Relaxed structures: MgCd6SeTe6

The amount of Zn in MgCd6SeTe6 was varied, by putting it in place of one Cd atom (site 4 of 6) in cells of 42 and 14 atoms. In each cell the atoms and the lattice relaxed.

MgCd6SeTe6 (R3m), relaxed in HSE06:
{"group": "R3m", "cell": {"a": 4.585, "c": 78.601}, "sites": [["Cd", "3a", 0, 0, 0.1427], ["Cd", "3a", 0, 0, 0.2888], ["Cd", "3a", 0, 0, 0.4274], ["Cd", "3a", 0, 0, 0.5734], ["Cd", "3a", 0, 0, 0.7121], ["Cd", "3a", 0, 0, 0.8581], ["Mg", "3a", 0, 0, 0.9973], ["Se", "3a", 0, 0, 0.3228], ["Te", "3a", 0, 0, 0.0329], ["Te", "3a", 0, 0, 0.1789], ["Te", "3a", 0, 0, 0.4636], ["Te", "3a", 0, 0, 0.6095], ["Te", "3a", 0, 0, 0.7482], ["Te", "3a", 0, 0, 0.8942]]}

Zn substituting for Cd (site 4 of 6) in MgCd6SeTe6 (R3m), 5.56% Zn, relaxed in HSE06:
42
Lattice="-6.8547 3.9575 0 -6.8548 -3.9576 0 2.2849 1.3192 26.1184" pbc="T T T"
Mg -9.14 -0.001 0.226
Mg -4.57 0.001 0.221
Mg -6.854 3.957 0.221
Se -4.572 -2.637 0.847
Se -6.853 1.32 0.847
Se -2.284 1.317 0.847
Cd -4.575 -2.635 3.515
Cd -6.849 1.322 3.515
Cd -2.285 1.313 3.515
Te -6.863 -1.315 4.52
Te -9.14 2.629 4.52
Te -4.562 2.643 4.519
Cd -6.882 -1.304 7.358
Cd -9.14 2.607 7.358
Cd -4.543 2.654 7.358
Te -4.57 0 8.3
Te 0 0 8.3
Te -9.14 0 8.449
Zn -9.14 0 11.138
Cd -4.57 0 11.132
Cd 0 0 11.132
Te -11.324 1.261 12.037
Te -6.955 1.261 12.037
Te -2.285 1.435 12.037
Cd -11.404 1.307 14.876
Cd -6.875 1.307 14.876
Cd -2.285 1.343 14.876
Te -6.839 -1.329 15.874
Te -2.285 -1.301 15.874
Te -4.586 2.629 15.874
Cd -6.851 -1.322 18.713
Cd -2.285 -1.314 18.713
Cd -4.574 2.636 18.713
Te -9.139 0 19.698
Te -4.57 0 19.712
Te 0 0 19.712
Cd -9.139 0 22.535
Cd -4.571 0 22.547
Cd -6.855 3.957 22.547
Te -11.423 1.318 23.542
Te -6.857 1.318 23.546
Te -2.285 1.321 23.542

Zn substituting for Cd (site 4 of 6) in MgCd6SeTe6 (R3m), 5.56% Zn, relaxed in PBEsol:
42
Lattice="-6.7882 3.919 0 -6.7883 -3.9192 0.0001 2.2626 1.3063 25.8179" pbc="T T T"
Mg -9.052 -0.001 0.241
Mg -4.526 0.001 0.234
Mg -6.787 3.918 0.234
Se -4.528 -2.611 0.838
Se -6.787 1.307 0.838
Se -2.262 1.303 0.838
Cd -4.532 -2.609 3.481
Cd -6.782 1.31 3.481
Cd -2.263 1.299 3.481
Te -6.797 -1.302 4.474
Te -9.051 2.602 4.474
Te -4.517 2.618 4.473
Cd -6.817 -1.29 7.28
Cd -9.051 2.579 7.28
Cd -4.496 2.629 7.279
Te -4.526 0 8.207
Te 0 0 8.207
Te -9.051 0 8.362
Zn -9.051 0 11.012
Cd -4.525 0 11.009
Cd 0 0 11.009
Te -11.209 1.246 11.893
Te -6.893 1.246 11.893
Te -2.263 1.427 11.893
Cd -11.292 1.293 14.701
Cd -6.81 1.294 14.701
Cd -2.263 1.332 14.701
Te -6.771 -1.317 15.686
Te -2.263 -1.286 15.686
Te -4.543 2.602 15.686
Cd -6.783 -1.31 18.492
Cd -2.263 -1.3 18.492
Cd -4.53 2.61 18.492
Te -9.051 0 19.462
Te -4.526 0 19.479
Te 0 0 19.479
Cd -9.05 0 22.265
Cd -4.527 0 22.281
Cd -6.788 3.918 22.281
Te -11.311 1.304 23.262
Te -6.791 1.304 23.267
Te -2.263 1.309 23.262

Zn substituting for Cd (site 4 of 6) in MgCd6SeTe6 (R3m), 5.56% Zn, relaxed in r2SCAN:
42
Lattice="-6.8464 3.9527 0 -6.8466 -3.9529 0 2.2822 1.3176 26.1025" pbc="T T T"
Mg -9.13 -0.001 0.234
Mg -4.564 0.001 0.228
Mg -6.846 3.952 0.228
Se -4.567 -2.633 0.846
Se -6.845 1.318 0.846
Se -2.282 1.315 0.846
Cd -4.571 -2.631 3.512
Cd -6.84 1.321 3.512
Cd -2.282 1.31 3.512
Te -6.856 -1.312 4.52
Te -9.129 2.624 4.52
Te -4.555 2.64 4.519
Cd -6.877 -1.3 7.356
Cd -9.129 2.6 7.356
Cd -4.534 2.653 7.355
Te -4.564 0 8.295
Te 0 0 8.295
Te -9.129 0 8.458
Zn -9.129 0 11.132
Cd -4.564 0 11.125
Cd 0 0 11.125
Te -11.303 1.255 12.024
Te -6.955 1.255 12.024
Te -2.282 1.442 12.024
Cd -11.388 1.304 14.861
Cd -6.869 1.304 14.861
Cd -2.282 1.344 14.861
Te -6.829 -1.328 15.862
Te -2.282 -1.297 15.862
Te -4.582 2.625 15.862
Cd -6.842 -1.321 18.698
Cd -2.282 -1.312 18.698
Cd -4.569 2.632 18.698
Te -9.128 0 19.684
Te -4.565 0 19.7
Te 0 0 19.7
Cd -9.128 0 22.518
Cd -4.565 0.001 22.533
Cd -6.846 3.952 22.533
Te -11.408 1.316 23.531
Te -6.849 1.316 23.535
Te -2.282 1.32 23.531

Zn substituting for Cd (site 4 of 6) in MgCd6SeTe6 (R3m), 16.7% Zn, relaxed in HSE06:
14
Lattice="-4.5397 0 0 -2.2699 3.9315 0 2.2699 -1.3105 -26.0053" pbc="T T T"
Mg -4.54 2.621 -25.765
Se 0 0 -25.123
Cd 0 0 -22.459
Te -2.27 1.311 -21.431
Cd -2.27 1.311 -18.598
Te -4.54 2.621 -17.583
Zn -4.54 2.621 -14.917
Te 0 0 -14.13
Cd 0 0 -11.29
Te -2.27 1.311 -10.265
Cd -2.27 1.311 -7.431
Te -4.54 2.621 -6.412
Cd -4.54 2.621 -3.581
Te 0 0 -2.556

Zn substituting for Cd (site 4 of 6) in MgCd6SeTe6 (R3m), 16.7% Zn, relaxed in PBEsol:
14
Lattice="-4.4949 0 0 -2.2475 3.8927 0 2.2475 -1.2976 -25.7108" pbc="T T T"
Mg -4.495 2.595 -25.458
Se 0 0 -24.835
Cd 0 0 -22.196
Te -2.247 1.298 -21.179
Cd -2.247 1.298 -18.378
Te -4.495 2.595 -17.374
Zn -4.495 2.595 -14.74
Te 0 0 -13.98
Cd 0 0 -11.171
Te -2.247 1.298 -10.158
Cd -2.247 1.298 -7.356
Te -4.495 2.595 -6.349
Cd -4.495 2.595 -3.551
Te 0 0 -2.536

Zn substituting for Cd (site 4 of 6) in MgCd6SeTe6 (R3m), 16.7% Zn, relaxed in r2SCAN:
14
Lattice="-4.5314 0 0 -2.2657 3.9243 0 2.2657 -1.3081 -25.993" pbc="T T T"
Mg -4.531 2.616 -25.745
Se 0 0 -25.109
Cd 0 0 -22.447
Te -2.266 1.308 -21.413
Cd -2.266 1.308 -18.583
Te -4.531 2.616 -17.563
Zn -4.531 2.616 -14.91
Te 0 0 -14.134
Cd 0 0 -11.296
Te -2.266 1.308 -10.266
Cd -2.266 1.308 -7.435
Te -4.531 2.616 -6.411
Cd -4.531 2.616 -3.583
Te 0 0 -2.55
